Crystal record: SnSi9 (I-4m2)

The starting structure is that of Si (Fd-3m), with 1/10 of the Si replaced by Sn in one ordered arrangement.

How was it computed?
PBEsol: plane-wave DFT (VASP), gave the structure
PBE0: hybrid DFT (VASP), at the PBEsol geometry
PET-MAD-S 1.6: machine-learned potential, relaxed for itself
LAK: meta-GGA DFT (VASP), relaxed for itself

Computing times, on virtual CPUs of a shared server
Method | k-points | One run
PBEsol (VASP) | 6×6×6 | 82 s on 1 CPU
LAK (VASP) | 6×6×6 | 2.9 min on 4 CPUs
PBE0 (VASP) | 4×4×4 | 7 min on 4 CPUs
PET-MAD-S 1.6 | n/a | under 1 s on 1 CPU
One run is the wall time to compute the 10-atom cell from scratch, at fixed geometry with those k-points, plus any analysis of its bands, orbitals and charges, which differs between methods.

Where are the atoms?
data_SnSi9
_symmetry_space_group_name_H-M 'I-4m2'
_symmetry_Int_Tables_number 119
_cell_length_a 3.918
_cell_length_b 3.918
_cell_length_c 27.751
_cell_angle_alpha 90
_cell_angle_beta 90
_cell_angle_gamma 90
loop_
_atom_site_label
_atom_site_fract_x
_atom_site_fract_y
_atom_site_fract_z
Si1 0 0.5 0.058
Si2 0 0 0.1055
Si3 0.5 0 0.1537
Si4 0 0.5 0.25
Si5 0 0 0.2982
Sn1 0 0 0.5

What is known of its stability?
At 0 K, PBEsol finds no imaginary vibration at the zone centre. In PBEsol it is unstable against its elements.

What does the calculation predict?
Property | Method and value
Band gap (eV) | PBEsol gives 0.16, PBE0 gives 1.50, LAK gives 0.80
Formation energy (eV/atom) | PBEsol gives 0.060, PET-MAD-S 1.6 gives 0.060, LAK gives 0.082
Volume per atom (Å³) | PBEsol gives 21.30, PET-MAD-S 1.6 gives 21.45, LAK gives 21.78
Bulk modulus (GPa) | PBEsol gives 86, PET-MAD-S 1.6 gives 81
Harmonic-mean electron mass (m_e) | LAK gives 0.300
Harmonic-mean hole mass (m_e) | LAK gives 0.23
Shear modulus (GPa) | PBEsol gives 55, PET-MAD-S 1.6 gives 49

The PBEsol gap is so narrow that the bands may be crossed or inverted.